Relaxed structures: InAl2P3

One point defect at a time was put into InAl2P3: Al vacancy; P vacancy (next to 2 Al and 2 In); P vacancy (next to 3 Al and 1 In). The perfect cell has 30 atoms. Its lattice was held, and the atoms relaxed.

A neutral Al vacancy in InAl2P3 (Imm2), 30-atom cell, relaxed in PBEsol (VASP):
29
Lattice="5.94 -5.9359 2.7998 -5.94 -5.9359 -2.7998 7.92 0 -5.5996" pbc="T T T"
In 1.922 -5.956 -8.322
P 3.99 -5.959 -6.829
P 0.01 -5.755 -6.663
Al 7.91 -7.961 -5.558
Al 3.935 -3.935 -5.586
Al 3.994 -7.983 -5.543
P 1.857 -3.855 -4.428
P 1.975 -8.019 -4.26
P 9.938 -8.018 -4.282
P 9.899 -3.88 -4.258
P 5.939 -3.828 -4.271
P 5.965 -8.082 -4.176
In -1.994 -5.885 -2.888
In 1.958 -5.876 -2.875
Al 1.947 -2.045 -2.867
In 5.949 -5.948 -2.818
Al 5.938 -1.947 -2.798
Al 2.005 -9.865 -2.75
In 9.978 -5.938 -2.738
P 4.072 -9.803 -1.606
P -0.012 -2.076 -1.481
P 3.934 -2.096 -1.5
P -0.005 -9.822 -1.441
P -0.025 -5.954 -1.266
P 3.948 -5.928 -1.27
P 7.927 -5.926 -1.242
Al 3.975 -7.991 -0.074
Al -0.004 -3.945 -0.009
Al 3.957 -3.933 0.006

A neutral P vacancy (next to 2 Al and 2 In) in InAl2P3 (Imm2), 30-atom cell, spin-polarized, relaxed in PBEsol (VASP):
29
Lattice="5.94 -5.9359 2.7998 -5.94 -5.9359 -2.7998 7.92 0 -5.5996" pbc="T T T"
In 1.976 -5.936 -8.364
P 4.03 -5.936 -6.864
P -0.072 -5.936 -6.847
Al 3.985 -7.959 -5.61
Al 3.985 -3.913 -5.61
P 2.006 -8.003 -4.279
P 5.947 -7.99 -4.267
P 9.883 -7.984 -4.285
P 2.006 -3.868 -4.279
P 5.947 -3.882 -4.267
P 9.883 -3.888 -4.285
Al 1.957 -9.87 -2.823
Al 5.953 -9.858 -2.803
In -1.855 -5.936 -2.815
In 2.46 -5.936 -2.763
In 9.753 -5.936 -2.766
Al 1.957 -2.001 -2.823
Al 5.953 -2.013 -2.803
In 5.471 -5.936 -2.738
P -0.006 -9.798 -1.459
P 3.955 -9.737 -1.484
P -0.006 -2.074 -1.459
P 3.955 -2.135 -1.484
P 0.239 -5.936 -1.34
P 7.673 -5.936 -1.279
Al -0.005 -7.892 -0.02
Al 3.956 -7.893 0.042
Al -0.005 -3.98 -0.02
Al 3.956 -3.978 0.042

A neutral P vacancy (next to 3 Al and 1 In) in InAl2P3 (Imm2), 30-atom cell, spin-polarized, relaxed in PBEsol (VASP):
29
Lattice="5.94 -5.9359 2.7998 -5.94 -5.9359 -2.7998 7.92 0 -5.5996" pbc="T T T"
P 3.773 -5.988 -7.011
P 0.046 -5.92 -6.852
Al 3.945 -3.995 -5.678
Al 3.96 -7.906 -5.634
Al 7.915 -7.946 -5.584
P 5.999 -3.826 -4.399
P 1.99 -8.068 -4.29
P 5.933 -7.971 -4.266
P 2.001 -3.871 -4.266
P 9.884 -7.977 -4.227
P 9.922 -3.879 -4.241
Al 5.955 -9.842 -2.79
In 1.97 -5.984 -2.834
In -2.022 -5.898 -2.776
In 5.998 -5.871 -2.815
Al 5.944 -2.003 -2.841
Al 2.01 -9.836 -2.701
In 9.852 -5.948 -2.677
Al 1.972 -2.117 -2.672
P 0.014 -9.829 -1.42
P 4.035 -9.677 -1.351
P 3.993 -2.053 -1.448
P 0.003 -5.926 -1.261
P 3.98 -5.868 -1.272
P 7.865 -5.976 -1.081
Al 0.135 -3.86 -0.111
Al 3.999 -3.895 0.034
Al 3.98 -7.76 0.13
In 5.731 -6.307 2.418
